ZrRuPtZn (Pmmm)

This crystal was modelled from ZrRuRhZn (Pmmm) by replacing Rh by Pt.

The geometry is from r2SCAN (500 eV cutoff) under symmetry constraints. Values from the hybrid HSE06 follow a separate relaxation.

Computing times, on virtual CPUs of a shared AMD EPYC server
Method | k-points | One run
r2SCAN | 11×9×9 | 52 s on 1 CPU
r2SCAN+rVV10 | 11×9×9 | 32 s on 1 CPU
HSE06 | 9×7×7 | 57 s on 2 CPUs
HISS | 9×7×7 | 68 s on 2 CPUs
One run is the wall time to compute the 4-atom cell from scratch, at fixed geometry with those k-points, plus any analysis of its bands, orbitals and charges, which differs between methods.

The plasma energy is the unscreened one, from the bands' slopes on the Fermi surface, which was sampled on a fine grid of its own, and not on the k-mesh. It is not the plasmon's energy, which is shifted by transitions between bands. Among metals that have been measured, Drude fits to optical data mostly come within 10% of such values for simple and noble metals. They are up to about 40% lower for transition metals and their compounds, and lower still for strongly correlated ones. The mean over directions is a root mean square. Spin-orbit coupling can matter with Pt: in tests on metals with 5d elements, it lowered the plasma energy by 5% typically and 17% at most. The resistivity is only the part that phonons cause in a perfect, ordered crystal, by the Boltzmann equation with harmonic phonons and no thermal expansion. In tests, half of 74 compounds measured 1.1 to 2 times r2SCAN's value, or 1.2 to 2.1 times PBEsol's, in part from their defects. A quarter measured more, carbides often several times as much, and a few about a third less than was computed. Spin-orbit coupling is left out, and can matter with Pt: in tests with Ta, W, Re, Ir and Pt, leaving it out put the resistivity 4 to 36% low. The mean over directions is the inverse of the mean conductivity, and is near a polycrystal's value. HSE06 tends to make a metal's bands too wide and its moments too large, so a GGA is often nearer to measurement.

Formation energy (eV/atom): r2SCAN gives −0.729, HSE06 gives −0.824
Volume per atom (Å³): r2SCAN gives 15.61, HSE06 gives 15.54
Resistivity from phonons at 300 K (mean over directions), in μΩ cm: r2SCAN gives 10.1
Drude plasma energy (mean over directions), in eV: r2SCAN gives 3.43

It has no band gap in r2SCAN. It has none in HSE06 or HISS either.

At 0 K, r2SCAN finds no imaginary vibration in a supercell of 144 atoms.

The crystal is orthorhombic (Pmmm). Its primitive cell in extended XYZ format, in Å:
4
Lattice="3.5252 0 0 0 4.0909 0 0 0 4.3286" pbc="T T T"
Zn 0 2.045 2.164
Zr 0 0 0
Ru 1.763 2.045 0
Pt 1.763 0 2.164